Relaxed structures: InGaN2

One point defect at a time was put into InGaN2: Ga vacancy; In vacancy. The perfect cell has 32 atoms. Its lattice was held, and the atoms relaxed.

A neutral Ga vacancy in InGaN2 (Pmc21), 32-atom cell, spin-polarized, relaxed in PBEsol (VASP):
31
Lattice="0 5.8442 5.4508 0 -5.8442 5.4508 6.6773 0 5.4508" pbc="T T T"
N 0 2.093 2.186
Ga 0 -1.972 2.709
In 1.699 1 2.715
N 0 -1.925 4.603
N 0 3.772 4.694
N 4.744 0.958 4.823
N 1.642 1.057 4.899
Ga 0 1.974 5.434
In 1.679 -1.045 5.47
In 5.007 -1.018 5.468
Ga 3.28 1.989 5.47
N 3.35 -3.74 7.399
N 0 2.098 7.385
N 3.328 2.104 7.399
N 1.668 -1.055 7.627
N 4.993 -1.078 7.619
N 1.684 4.766 7.619
Ga 3.326 -1.976 8.192
Ga 0 -1.936 8.19
In 1.655 1.041 8.19
In 4.978 1 8.166
Ga 3.351 3.868 8.192
N 3.328 -2.097 10.128
N 3.349 3.747 10.128
N 1.934 0.958 10.273
N 5.035 1.057 10.35
In 1.671 -1.018 10.919
In 4.999 -1.045 10.921
Ga 3.397 1.989 10.921
N 5.009 -1.055 13.078
In 5.023 1.041 13.641

A neutral In vacancy in InGaN2 (Pmc21), 32-atom cell, spin-polarized, relaxed in PBEsol (VASP):
31
Lattice="0 5.8442 5.4508 0 -5.8442 5.4508 6.6773 0 5.4508" pbc="T T T"
N 0.007 3.782 4.683
N 1.669 1.102 5.132
Ga 0.023 -3.862 5.445
In 1.669 -1.006 5.4
In 5.006 -1.008 5.464
Ga 3.364 2.009 5.458
N 3.387 -3.687 7.349
N 3.399 2.061 7.417
N 1.669 -1.062 7.596
N 4.998 -1.083 7.628
N 1.669 4.545 7.579
In 1.669 1.018 8.131
Ga 0.041 -1.978 8.194
Ga 3.298 -1.978 8.194
Ga 6.64 -2.002 8.194
In 5.108 0.986 8.198
Ga 3.376 3.842 8.194
N 3.331 -2.062 10.134
N 6.668 -2.081 10.123
N 3.348 3.764 10.123
N 1.669 1.084 10.304
N 5.011 -4.767 10.351
N 5.005 1.077 10.351
In 1.669 -0.966 10.933
In 5.01 -1.008 10.915
Ga 3.316 1.982 10.896
Ga 6.652 2.009 10.909
N 6.629 -3.687 12.8
N 6.617 2.061 12.868
N 5.018 -1.083 13.079
In 4.908 0.986 13.648
